Relaxed structures: Hf4NbC2N3

Films of Hf4NbC2N3 with (110) faces were cut to different thicknesses. Each has the bulk's composition, and bare surfaces. The in-plane lattice was held at the bulk's, and all atoms relaxed.

Hf4NbC2N3 (I4mm), relaxed in PBEsol:
{"group": "I4mm", "cell": {"a": 3.189, "c": 22.634}, "sites": [["C", "2a", 0, 0, 0.0994], ["C", "2a", 0, 0, 0.4997], ["Hf", "2a", 0, 0, 0.1986], ["Hf", "2a", 0, 0, 0.4016], ["Hf", "2a", 0, 0, 0.5986], ["Hf", "2a", 0, 0, 0.8003], ["N", "2a", 0, 0, 0.3], ["N", "2a", 0, 0, 0.701], ["N", "2a", 0, 0, 0.8993], ["Nb", "2a", 0, 0, 0.0014]]}

The (110) surface of Hf4NbC2N3 (I4mm), 4.5 Å film, relaxed in r2SCAN:
20
Lattice="11.6178 0.0015 0 -0.8866 4.4499 0 0 0 15.2549" pbc="T T F"
C 0.008 0.002 6.402
C 8.934 1.78 6.42
Hf 2.176 0.434 6.532
Hf 6.769 1.349 6.548
Hf 4.037 3.118 6.545
N 6.204 3.549 6.535
Hf 8.542 4.015 6.538
N 4.468 0.89 6.563
Nb 11.107 2.213 6.627
N 1.855 2.683 6.604
Nb 10.664 4.438 8.628
N 2.299 0.458 8.651
Hf 4.48 0.893 8.71
N 6.647 1.324 8.72
Hf 8.985 1.79 8.717
Hf 1.733 2.659 8.723
N 4.024 3.115 8.692
Hf 6.325 3.574 8.707
C 8.49 4.005 8.835
C -0.435 2.227 8.853

The (110) surface of Hf4NbC2N3 (I4mm), 4.5 Å film, relaxed in PBEsol:
20
Lattice="11.5395 -0.0001 0 -0.8812 4.4228 0 0 0 15.2549" pbc="T T F"
C 0.004 0.001 6.442
N 4.437 0.884 6.521
C 8.889 1.771 6.45
N 6.184 3.531 6.506
Hf 8.459 3.985 6.545
Hf 2.188 0.436 6.557
Hf 6.696 1.334 6.564
Nb 11.06 2.204 6.633
N 1.812 2.66 6.552
Hf 4.002 3.097 6.565
Nb 10.62 4.415 8.622
N 2.253 0.449 8.703
Hf 4.443 0.885 8.69
N 6.625 1.32 8.749
Hf 8.9 1.773 8.71
Hf 1.748 2.647 8.698
N 3.997 3.095 8.733
Hf 6.256 3.546 8.691
C -0.437 2.212 8.813
C 8.448 3.982 8.805

The (110) surface of Hf4NbC2N3 (I4mm), 6.8 Å film, relaxed in r2SCAN:
30
Lattice="11.6178 0.0015 0 -0.8866 4.4499 0 0 0 17.5098" pbc="T T F"
C 0.008 0.002 6.388
N 4.472 0.891 6.44
C 8.942 1.782 6.406
N 1.88 2.688 6.496
N 6.19 3.547 6.47
Hf 8.547 4.016 6.547
Hf 2.177 0.434 6.626
Hf 6.751 1.345 6.602
Hf 4.026 3.116 6.618
Nb 11.098 2.211 6.666
N 2.251 0.449 8.755
Hf 4.462 0.889 8.755
N 6.703 1.335 8.755
Hf 8.956 1.784 8.755
C 11.153 2.222 8.755
Hf 1.726 2.657 8.755
N 4.032 3.117 8.755
Hf 6.334 3.575 8.755
C 8.505 4.008 8.755
Nb 10.723 4.45 8.755
Nb 11.098 2.211 10.844
Hf 2.177 0.434 10.884
Hf 6.751 1.345 10.907
Hf 4.026 3.116 10.892
N 1.88 2.688 11.014
N 6.19 3.547 11.04
Hf 8.547 4.016 10.963
C 0.008 0.002 11.121
N 4.472 0.891 11.07
C 8.942 1.782 11.104

The (110) surface of Hf4NbC2N3 (I4mm), 6.8 Å film, relaxed in PBEsol:
30
Lattice="11.5395 -0.0001 0 -0.8812 4.4228 0 0 0 17.5098" pbc="T T F"
C 0.007 0.001 6.431
N 4.441 0.885 6.442
C 8.891 1.771 6.425
N 1.839 2.666 6.484
N 6.166 3.528 6.462
Hf 2.179 0.434 6.638
Hf 6.694 1.334 6.613
Hf 3.997 3.096 6.632
Hf 8.472 3.987 6.56
Nb 11.052 2.202 6.679
N 2.218 0.442 8.755
Hf 4.433 0.883 8.755
N 6.66 1.327 8.755
Hf 8.892 1.772 8.755
C 11.083 2.208 8.755
Hf 1.735 2.645 8.755
N 4.003 3.097 8.755
Hf 6.269 3.548 8.755
C 8.45 3.983 8.755
Nb 10.637 4.419 8.755
Nb 11.052 2.202 10.831
Hf 2.179 0.434 10.872
Hf 6.694 1.334 10.897
Hf 3.997 3.096 10.878
Hf 8.472 3.987 10.949
N 1.839 2.666 11.026
N 6.166 3.528 11.047
C 0.007 0.001 11.078
N 4.441 0.885 11.068
C 8.891 1.771 11.085

The (110) surface of Hf4NbC2N3 (I4mm), 9.0 Å film, relaxed in r2SCAN:
40
Lattice="11.6178 0.0015 0 -0.8866 4.4499 0 0 0 19.7646" pbc="T T F"
C 0.019 0.004 6.424
C 8.939 1.781 6.398
N 4.466 0.89 6.474
N 1.85 2.682 6.51
N 6.209 3.55 6.488
Hf 8.543 4.015 6.528
Hf 2.173 0.433 6.604
Hf 6.761 1.347 6.563
Hf 4.018 3.114 6.594
Nb 11.137 2.219 6.659
N 6.711 1.337 8.647
N 4.018 3.114 8.645
N 2.247 0.448 8.671
C -0.442 2.225 8.697
C 8.482 4.003 8.689
Hf 4.488 0.894 8.842
Hf 8.962 1.786 8.78
Hf 1.771 2.666 8.815
Hf 6.274 3.563 8.809
Nb 10.686 4.442 8.859
Hf 2.214 0.441 10.95
Nb 11.129 2.217 10.906
Hf 4.044 3.119 10.922
Hf 6.718 1.338 10.955
Hf 8.519 4.011 10.985
C 0.001 0 11.068
N 4.461 0.889 11.119
C 8.926 1.778 11.075
N 1.804 2.673 11.094
N 6.267 3.562 11.118
Nb 10.694 4.444 13.106
Hf 4.462 0.889 13.17
Hf 8.986 1.79 13.236
Hf 1.73 2.658 13.161
Hf 6.318 3.572 13.202
N 2.293 0.457 13.255
N 6.652 1.325 13.277
C -0.425 2.229 13.34
N 4.023 3.115 13.291
C 8.496 4.006 13.367

The (110) surface of Hf4NbC2N3 (I4mm), 9.0 Å film, relaxed in PBEsol:
40
Lattice="11.5395 -0.0001 0 -0.8812 4.4228 0 0 0 19.7646" pbc="T T F"
C 8.892 1.772 6.423
C 0.015 0.003 6.464
N 4.436 0.884 6.483
N 1.82 2.662 6.517
N 6.178 3.53 6.497
Hf 8.473 3.987 6.547
Hf 2.171 0.433 6.631
Hf 6.702 1.335 6.591
Hf 3.991 3.094 6.623
Nb 11.072 2.206 6.68
N 2.221 0.443 8.699
N 6.662 1.327 8.677
C 11.095 2.211 8.717
N 3.996 3.095 8.678
C 8.435 3.98 8.704
Hf 4.45 0.887 8.832
Hf 8.896 1.772 8.783
Hf 1.759 2.65 8.819
Hf 6.236 3.542 8.81
Nb 10.62 4.415 8.847
Hf 2.2 0.438 10.945
Nb 11.06 2.204 10.918
Hf 4.01 3.098 10.933
Hf 6.677 1.33 10.955
Hf 8.455 3.984 10.982
C 10.655 4.422 11.047
N 4.436 0.884 11.087
C 8.876 1.768 11.061
N 1.781 2.654 11.066
N 6.222 3.539 11.088
Hf 4.432 0.883 13.142
Hf 1.73 2.644 13.134
Nb 10.632 4.418 13.085
N 2.261 0.45 13.248
Hf 8.914 1.776 13.218
Hf 6.262 3.547 13.173
N 6.618 1.319 13.267
C -0.426 2.214 13.301
N 3.995 3.095 13.282
C 8.452 3.983 13.342
